Relaxed structures: TiTa2Mo6

In TiTa2Mo6, every Ti atom was replaced by Zr, Nb or W. Each began in the structure of TiTa2Mo6, and the atoms and the lattice relaxed within its symmetry.

TiTa2Mo6 (P-31m), relaxed in LDA (GPAW):
{"group": "P-31m", "cell": {"a": 7.642, "c": 2.742}, "sites": [["Mo", "6k", 0, 0.3311, 0.3424], ["Ta", "2c", "1/3", "2/3", 0], ["Ti", "1a", 0, 0, 0]]}

TiTa2Mo6 (P-31m), relaxed in MS1 (VASP):
{"group": "P-31m", "cell": {"a": 7.721, "c": 2.786}, "sites": [["Mo", "6k", 0, 0.3317, 0.3436], ["Ta", "2c", "1/3", "2/3", 0], ["Ti", "1a", 0, 0, 0]]}

TiTa2Mo6 (P-31m), relaxed in LAK (VASP):
{"group": "P-31m", "cell": {"a": 7.832, "c": 2.857}, "sites": [["Mo", "6k", 0, 0.3311, 0.3489], ["Ta", "2c", "1/3", "2/3", 0], ["Ti", "1a", 0, 0, 0]]}

TiTa2Mo6 (P-31m), relaxed in HSE12s+SOC (our DFT code):
{"group": "P-31m", "cell": {"a": 7.669, "c": 2.807}, "sites": [["Mo", "6k", 0, 0.331, 0.3483], ["Ta", "2c", "1/3", "2/3", 0], ["Ti", "1a", 0, 0, 0]]}

ZrTa2Mo6 (P-31m), relaxed in PBEsol (our DFT code):
{"group": "P-31m", "cell": {"a": 7.774, "c": 2.8}, "sites": [["Mo", "6k", 0, 0.3377, 0.3421], ["Ta", "2c", "1/3", "2/3", 0], ["Zr", "1a", 0, 0, 0]]}

ZrTa2Mo6 (P-31m), relaxed in MS1 (VASP):
{"group": "P-31m", "cell": {"a": 7.81, "c": 2.813}, "sites": [["Mo", "6k", 0, 0.3384, 0.343], ["Ta", "2c", "1/3", "2/3", 0], ["Zr", "1a", 0, 0, 0]]}

ZrTa2Mo6 (P-31m), relaxed in LAK (VASP):
{"group": "P-31m", "cell": {"a": 7.892, "c": 2.917}, "sites": [["Mo", "6k", 0, 0.3389, 0.3483], ["Ta", "2c", "1/3", "2/3", 0], ["Zr", "1a", 0, 0, 0]]}

ZrTa2Mo6 (P-31m), relaxed in HSE06 (our DFT code):
{"group": "P-31m", "cell": {"a": 7.738, "c": 2.862}, "sites": [["Mo", "6k", 0, 0.3383, 0.3473], ["Ta", "2c", "1/3", "2/3", 0], ["Zr", "1a", 0, 0, 0]]}

ZrTa2Mo6 (P-31m), relaxed in HSE12s+SOC (our DFT code):
{"group": "P-31m", "cell": {"a": 7.726, "c": 2.867}, "sites": [["Mo", "6k", 0, 0.3388, 0.3487], ["Ta", "2c", "1/3", "2/3", 0], ["Zr", "1a", 0, 0, 0]]}

NbTa2Mo6 (P-31m), relaxed in PBEsol (our DFT code):
{"group": "P-31m", "cell": {"a": 7.762, "c": 2.758}, "sites": [["Mo", "6k", 0, 0.3333, 0.3402], ["Nb", "1a", 0, 0, 0], ["Ta", "2c", "1/3", "2/3", 0]]}

NbTa2Mo6 (P-31m), relaxed in MS1 (VASP):
{"group": "P-31m", "cell": {"a": 7.793, "c": 2.767}, "sites": [["Mo", "6k", 0, 0.3337, 0.3402], ["Nb", "1a", 0, 0, 0], ["Ta", "2c", "1/3", "2/3", 0]]}

NbTa2Mo6 (P-31m), relaxed in LAK (VASP):
{"group": "P-31m", "cell": {"a": 7.915, "c": 2.837}, "sites": [["Mo", "6k", 0, 0.3341, 0.3442], ["Nb", "1a", 0, 0, 0], ["Ta", "2c", "1/3", "2/3", 0]]}

NbTa2Mo6 (P-31m), relaxed in HSE06 (our DFT code):
{"group": "P-31m", "cell": {"a": 7.769, "c": 2.774}, "sites": [["Mo", "6k", 0, 0.3332, 0.3428], ["Nb", "1a", 0, 0, 0], ["Ta", "2c", "1/3", "2/3", 0]]}

NbTa2Mo6 (P-31m), relaxed in HSE12s+SOC (our DFT code):
{"group": "P-31m", "cell": {"a": 7.739, "c": 2.789}, "sites": [["Mo", "6k", 0, 0.3333, 0.3438], ["Nb", "1a", 0, 0, 0], ["Ta", "2c", "1/3", "2/3", 0]]}

WTa2Mo6 (P-31m), relaxed in PBEsol (our DFT code):
{"group": "P-31m", "cell": {"a": 7.731, "c": 2.749}, "sites": [["Mo", "6k", 0, 0.3306, 0.3388], ["Ta", "2c", "1/3", "2/3", 0], ["W", "1a", 0, 0, 0]]}

WTa2Mo6 (P-31m), relaxed in LDA (GPAW):
{"group": "P-31m", "cell": {"a": 7.674, "c": 2.73}, "sites": [["Mo", "6k", 0, 0.3307, 0.3384], ["Ta", "2c", "1/3", "2/3", 0], ["W", "1a", 0, 0, 0]]}

WTa2Mo6 (P-31m), relaxed in MS1 (VASP):
{"group": "P-31m", "cell": {"a": 7.755, "c": 2.761}, "sites": [["Mo", "6k", 0, 0.3306, 0.3387], ["Ta", "2c", "1/3", "2/3", 0], ["W", "1a", 0, 0, 0]]}

WTa2Mo6 (P-31m), relaxed in LAK (VASP):
{"group": "P-31m", "cell": {"a": 7.874, "c": 2.819}, "sites": [["Mo", "6k", 0, 0.3293, 0.3418], ["Ta", "2c", "1/3", "2/3", 0], ["W", "1a", 0, 0, 0]]}

WTa2Mo6 (P-31m), relaxed in HSE06 (our DFT code):
{"group": "P-31m", "cell": {"a": 7.747, "c": 2.761}, "sites": [["Mo", "6k", 0, 0.33, 0.3417], ["Ta", "2c", "1/3", "2/3", 0], ["W", "1a", 0, 0, 0]]}

WTa2Mo6 (P-31m), relaxed in HSE12s+SOC (our DFT code):
{"group": "P-31m", "cell": {"a": 7.739, "c": 2.76}, "sites": [["Mo", "6k", 0, 0.33, 0.3426], ["Ta", "2c", "1/3", "2/3", 0], ["W", "1a", 0, 0, 0]]}
